Relaxed structures: PtPd2

In PtPd2, every Pd atom was replaced by Rh, Ir or Au. Each began in the structure of PtPd2, and the atoms and the lattice relaxed within its symmetry.

PtPd2 (P-3m1), relaxed in r2SCAN (our DFT code):
{"group": "P-3m1", "cell": {"a": 2.761, "c": 6.816}, "sites": [["Pd", "2d", "1/3", "2/3", 0.3352], ["Pt", "1a", 0, 0, 0]]}

PtPd2 (P-3m1), relaxed in LDA (GPAW):
{"group": "P-3m1", "cell": {"a": 2.723, "c": 6.69}, "sites": [["Pd", "2d", "1/3", "2/3", 0.3353], ["Pt", "1a", 0, 0, 0]]}

PtPd2 (P-3m1), relaxed in OFR2 (VASP):
{"group": "P-3m1", "cell": {"a": 2.749, "c": 6.763}, "sites": [["Pd", "2d", "1/3", "2/3", 0.3353], ["Pt", "1a", 0, 0, 0]]}

PtPd2 (P-3m1), relaxed in r2SCAN+rVV10 (VASP):
{"group": "P-3m1", "cell": {"a": 2.757, "c": 6.796}, "sites": [["Pd", "2d", "1/3", "2/3", 0.3353], ["Pt", "1a", 0, 0, 0]]}

PtPd2 (P-3m1), relaxed in HSE06 (our DFT code):
{"group": "P-3m1", "cell": {"a": 2.756, "c": 6.806}, "sites": [["Pd", "2d", "1/3", "2/3", 0.3344], ["Pt", "1a", 0, 0, 0]]}

PtPd2 (P-3m1), relaxed in HISS+SOC (our DFT code):
{"group": "P-3m1", "cell": {"a": 2.76, "c": 6.76}, "sites": [["Pd", "2d", "1/3", "2/3", 0.3331], ["Pt", "1a", 0, 0, 0]]}

PtRh2 (P-3m1), relaxed in LDA (GPAW):
{"group": "P-3m1", "cell": {"a": 2.689, "c": 6.598}, "sites": [["Pt", "1a", 0, 0, 0], ["Rh", "2d", "1/3", "2/3", 0.3397]]}

PtRh2 (P-3m1), relaxed in OFR2 (VASP):
{"group": "P-3m1", "cell": {"a": 2.711, "c": 6.644}, "sites": [["Pt", "1a", 0, 0, 0], ["Rh", "2d", "1/3", "2/3", 0.3401]]}

PtRh2 (P-3m1), relaxed in r2SCAN+rVV10 (VASP):
{"group": "P-3m1", "cell": {"a": 2.718, "c": 6.661}, "sites": [["Pt", "1a", 0, 0, 0], ["Rh", "2d", "1/3", "2/3", 0.3403]]}

PtRh2 (P-3m1), relaxed in HISS+SOC (our DFT code):
{"group": "P-3m1", "cell": {"a": 2.708, "c": 6.591}, "sites": [["Pt", "1a", 0, 0, 0], ["Rh", "2d", "1/3", "2/3", 0.3424]]}

PtIr2 (P-3m1), relaxed in r2SCAN+rVV10 (VASP):
{"group": "P-3m1", "cell": {"a": 2.742, "c": 6.707}, "sites": [["Ir", "2d", "1/3", "2/3", 0.3397], ["Pt", "1a", 0, 0, 0]]}

PtIr2 (P-3m1), relaxed in HISS+SOC (our DFT code):
{"group": "P-3m1", "cell": {"a": 2.726, "c": 6.644}, "sites": [["Ir", "2d", "1/3", "2/3", 0.341], ["Pt", "1a", 0, 0, 0]]}

PtAu2 (P-3m1), relaxed in r2SCAN (our DFT code):
{"group": "P-3m1", "cell": {"a": 2.861, "c": 7.053}, "sites": [["Au", "2d", "1/3", "2/3", 0.3303], ["Pt", "1a", 0, 0, 0]]}

PtAu2 (P-3m1), relaxed in PBEsol (our DFT code):
{"group": "P-3m1", "cell": {"a": 2.839, "c": 6.986}, "sites": [["Au", "2d", "1/3", "2/3", 0.3306], ["Pt", "1a", 0, 0, 0]]}

PtAu2 (P-3m1), relaxed in LDA (GPAW):
{"group": "P-3m1", "cell": {"a": 2.83, "c": 6.961}, "sites": [["Au", "2d", "1/3", "2/3", 0.3298], ["Pt", "1a", 0, 0, 0]]}

PtAu2 (P-3m1), relaxed in OFR2 (VASP):
{"group": "P-3m1", "cell": {"a": 2.846, "c": 7.005}, "sites": [["Au", "2d", "1/3", "2/3", 0.3305], ["Pt", "1a", 0, 0, 0]]}

PtAu2 (P-3m1), relaxed in r2SCAN+rVV10 (VASP):
{"group": "P-3m1", "cell": {"a": 2.855, "c": 7.032}, "sites": [["Au", "2d", "1/3", "2/3", 0.3305], ["Pt", "1a", 0, 0, 0]]}

PtAu2 (P-3m1), relaxed in HSE06 (our DFT code):
{"group": "P-3m1", "cell": {"a": 2.838, "c": 7.152}, "sites": [["Au", "2d", "1/3", "2/3", 0.3302], ["Pt", "1a", 0, 0, 0]]}

PtAu2 (P-3m1), relaxed in HISS+SOC (our DFT code):
{"group": "P-3m1", "cell": {"a": 2.827, "c": 7.124}, "sites": [["Au", "2d", "1/3", "2/3", 0.3302], ["Pt", "1a", 0, 0, 0]]}

PtRh2 (P-3m1), held on the lattice of PtPd2, relaxed in r2SCAN (our DFT code):
{"group": "P-3m1", "cell": {"a": 2.761, "c": 6.816}, "sites": [["Pt", "1a", 0, 0, 0], ["Rh", "2d", "1/3", "2/3", 0.3414]]}

PtRh2 (P-3m1), held on the lattice of PtPd2, relaxed in PBEsol (our DFT code):
{"group": "P-3m1", "cell": {"a": 2.745, "c": 6.749}, "sites": [["Pt", "1a", 0, 0, 0], ["Rh", "2d", "1/3", "2/3", 0.3404]]}

PtRh2 (P-3m1), held on the lattice of PtPd2, relaxed in LDA (GPAW):
{"group": "P-3m1", "cell": {"a": 2.723, "c": 6.69}, "sites": [["Pt", "1a", 0, 0, 0], ["Rh", "2d", "1/3", "2/3", 0.3403]]}

PtRh2 (P-3m1), held on the lattice of PtPd2, relaxed in OFR2 (VASP):
{"group": "P-3m1", "cell": {"a": 2.749, "c": 6.763}, "sites": [["Pt", "1a", 0, 0, 0], ["Rh", "2d", "1/3", "2/3", 0.3409]]}

PtRh2 (P-3m1), held on the lattice of PtPd2, relaxed in r2SCAN+rVV10 (VASP):
{"group": "P-3m1", "cell": {"a": 2.757, "c": 6.795}, "sites": [["Pt", "1a", 0, 0, 0], ["Rh", "2d", "1/3", "2/3", 0.3412]]}

PtRh2 (P-3m1), held on the lattice of PtPd2, relaxed in HSE06 (our DFT code):
{"group": "P-3m1", "cell": {"a": 2.755, "c": 6.807}, "sites": [["Pt", "1a", 0, 0, 0], ["Rh", "2d", "1/3", "2/3", 0.3443]]}

PtRh2 (P-3m1), held on the lattice of PtPd2, relaxed in HISS+SOC (our DFT code):
{"group": "P-3m1", "cell": {"a": 2.76, "c": 6.761}, "sites": [["Pt", "1a", 0, 0, 0], ["Rh", "2d", "1/3", "2/3", 0.3451]]}
